Relaxed structures: TiWGe4

In TiWGe4, every W atom was replaced by V, Nb or Mo. Each began in the structure of TiWGe4, and the atoms and the lattice relaxed within its symmetry.

TiWGe4 (F222), relaxed in r2SCAN (our DFT code):
{"group": "F222", "cell": {"a": 4.886, "b": 8.685, "c": 8.775}, "sites": [["Ge", "8g", 0, 0, 0.1541], ["Ge", "8h", 0.25, 0.25, 0.5901], ["Ti", "4b", 0, 0, 0.5], ["W", "4c", 0.25, 0.25, 0.25]]}

TiWGe4 (F222), relaxed in PBEsol (our DFT code):
{"group": "F222", "cell": {"a": 4.882, "b": 8.559, "c": 8.734}, "sites": [["Ge", "8f", 0, 0.1577, 0], ["Ge", "8i", 0.25, 0.0861, 0.25], ["Ti", "4b", 0, 0, 0.5], ["W", "4d", 0.25, 0.25, 0.75]]}

TiWGe4 (F222), relaxed in LDA (GPAW):
{"group": "F222", "cell": {"a": 4.846, "b": 8.48, "c": 8.678}, "sites": [["Ge", "8f", 0, 0.1582, 0], ["Ge", "8i", 0.25, 0.0854, 0.25], ["Ti", "4b", 0, 0, 0.5], ["W", "4d", 0.25, 0.25, 0.75]]}

TiWGe4 (F222), relaxed in r2SCAN+SOC (our DFT code):
{"group": "F222", "cell": {"a": 4.888, "b": 8.69, "c": 8.767}, "sites": [["Ge", "8g", 0, 0, 0.1543], ["Ge", "8h", 0.25, 0.25, 0.59], ["Ti", "4b", 0, 0, 0.5], ["W", "4c", 0.25, 0.25, 0.25]]}

TiWGe4 (F222), relaxed in HSE06 (our DFT code):
{"group": "F222", "cell": {"a": 4.858, "b": 8.645, "c": 8.808}, "sites": [["Ge", "8g", 0, 0, 0.1531], ["Ge", "8h", 0.25, 0.25, 0.5913], ["Ti", "4b", 0, 0, 0.5], ["W", "4c", 0.25, 0.25, 0.25]]}

TiWGe4 (F222), relaxed in HISS (our DFT code):
{"group": "F222", "cell": {"a": 4.818, "b": 8.584, "c": 8.818}, "sites": [["Ge", "8g", 0, 0, 0.1515], ["Ge", "8h", 0.25, 0.25, 0.5929], ["Ti", "4b", 0, 0, 0.5], ["W", "4c", 0.25, 0.25, 0.25]]}

TiVGe4 (F222), relaxed in LDA (GPAW):
{"group": "F222", "cell": {"a": 4.862, "b": 8.348, "c": 8.568}, "sites": [["Ge", "8f", 0, 0.167, 0], ["Ge", "8i", 0.25, 0.0814, 0.25], ["Ti", "4b", 0, 0, 0.5], ["V", "4d", 0.25, 0.25, 0.75]]}

TiVGe4 (F222), relaxed in TM (VASP):
{"group": "F222", "cell": {"a": 4.875, "b": 8.39, "c": 8.675}, "sites": [["Ge", "8f", 0, 0.1636, 0], ["Ge", "8i", 0.25, 0.0851, 0.25], ["Ti", "4b", 0, 0, 0.5], ["V", "4d", 0.25, 0.25, 0.75]]}

TiVGe4 (F222), relaxed in r2SCAN+SOC (our DFT code):
{"group": "F222", "cell": {"a": 4.926, "b": 8.509, "c": 8.658}, "sites": [["Ge", "8f", 0, 0.1651, 0], ["Ge", "8i", 0.25, 0.0832, 0.25], ["Ti", "4b", 0, 0, 0.5], ["V", "4d", 0.25, 0.25, 0.75]]}

TiVGe4 (F222), relaxed in HSE06 (our DFT code):
{"group": "F222", "cell": {"a": 4.892, "b": 8.472, "c": 8.626}, "sites": [["Ge", "8f", 0, 0.1647, 0], ["Ge", "8i", 0.25, 0.0834, 0.25], ["Ti", "4b", 0, 0, 0.5], ["V", "4d", 0.25, 0.25, 0.75]]}

TiVGe4 (F222), relaxed in HISS (our DFT code):
{"group": "F222", "cell": {"a": 4.855, "b": 8.45, "c": 8.561}, "sites": [["Ge", "8f", 0, 0.1638, 0], ["Ge", "8i", 0.25, 0.0846, 0.25], ["Ti", "4b", 0, 0, 0.5], ["V", "4d", 0.25, 0.25, 0.75]]}

TiNbGe4 (F222), relaxed in LDA (GPAW):
{"group": "F222", "cell": {"a": 4.947, "b": 8.511, "c": 8.728}, "sites": [["Ge", "8f", 0, 0.1618, 0], ["Ge", "8i", 0.25, 0.0839, 0.25], ["Nb", "4d", 0.25, 0.25, 0.75], ["Ti", "4b", 0, 0, 0.5]]}

TiNbGe4 (F222), relaxed in TM (VASP):
{"group": "F222", "cell": {"a": 4.976, "b": 8.55, "c": 8.818}, "sites": [["Ge", "8f", 0, 0.1604, 0], ["Ge", "8i", 0.25, 0.0859, 0.25], ["Nb", "4d", 0.25, 0.25, 0.75], ["Ti", "4b", 0, 0, 0.5]]}

TiNbGe4 (F222), relaxed in r2SCAN+SOC (our DFT code):
{"group": "F222", "cell": {"a": 5.018, "b": 8.683, "c": 8.82}, "sites": [["Ge", "8f", 0, 0.1594, 0], ["Ge", "8i", 0.25, 0.0855, 0.25], ["Nb", "4d", 0.25, 0.25, 0.75], ["Ti", "4b", 0, 0, 0.5]]}

TiNbGe4 (F222), relaxed in HSE06 (our DFT code):
{"group": "F222", "cell": {"a": 4.994, "b": 8.653, "c": 8.788}, "sites": [["Ge", "8f", 0, 0.1599, 0], ["Ge", "8i", 0.25, 0.085, 0.25], ["Nb", "4d", 0.25, 0.25, 0.75], ["Ti", "4b", 0, 0, 0.5]]}

TiNbGe4 (F222), relaxed in HISS (our DFT code):
{"group": "F222", "cell": {"a": 4.968, "b": 8.636, "c": 8.731}, "sites": [["Ge", "8f", 0, 0.1589, 0], ["Ge", "8i", 0.25, 0.0856, 0.25], ["Nb", "4d", 0.25, 0.25, 0.75], ["Ti", "4b", 0, 0, 0.5]]}

TiMoGe4 (F222), relaxed in LDA (GPAW):
{"group": "F222", "cell": {"a": 4.845, "b": 8.467, "c": 8.674}, "sites": [["Ge", "8f", 0, 0.16, 0], ["Ge", "8i", 0.25, 0.0847, 0.25], ["Mo", "4d", 0.25, 0.25, 0.75], ["Ti", "4b", 0, 0, 0.5]]}

TiMoGe4 (F222), relaxed in TM (VASP):
{"group": "F222", "cell": {"a": 4.869, "b": 8.492, "c": 8.778}, "sites": [["Ge", "8f", 0, 0.16, 0], ["Ge", "8i", 0.25, 0.0864, 0.25], ["Mo", "4d", 0.25, 0.25, 0.75], ["Ti", "4b", 0, 0, 0.5]]}

TiMoGe4 (F222), relaxed in r2SCAN+SOC (our DFT code):
{"group": "F222", "cell": {"a": 4.897, "b": 8.714, "c": 8.718}, "sites": [["Ge", "8f", 0, 0.1564, 0], ["Ge", "8i", 0.25, 0.0884, 0.25], ["Mo", "4d", 0.25, 0.25, 0.75], ["Ti", "4b", 0, 0, 0.5]]}

TiMoGe4 (F222), relaxed in HSE06 (our DFT code):
{"group": "F222", "cell": {"a": 4.869, "b": 8.671, "c": 8.716}, "sites": [["Ge", "8g", 0, 0, 0.1559], ["Ge", "8h", 0.25, 0.25, 0.5889], ["Mo", "4c", 0.25, 0.25, 0.25], ["Ti", "4b", 0, 0, 0.5]]}

TiMoGe4 (F222), relaxed in HISS (our DFT code):
{"group": "F222", "cell": {"a": 4.831, "b": 8.605, "c": 8.723}, "sites": [["Ge", "8g", 0, 0, 0.1543], ["Ge", "8h", 0.25, 0.25, 0.5901], ["Mo", "4c", 0.25, 0.25, 0.25], ["Ti", "4b", 0, 0, 0.5]]}
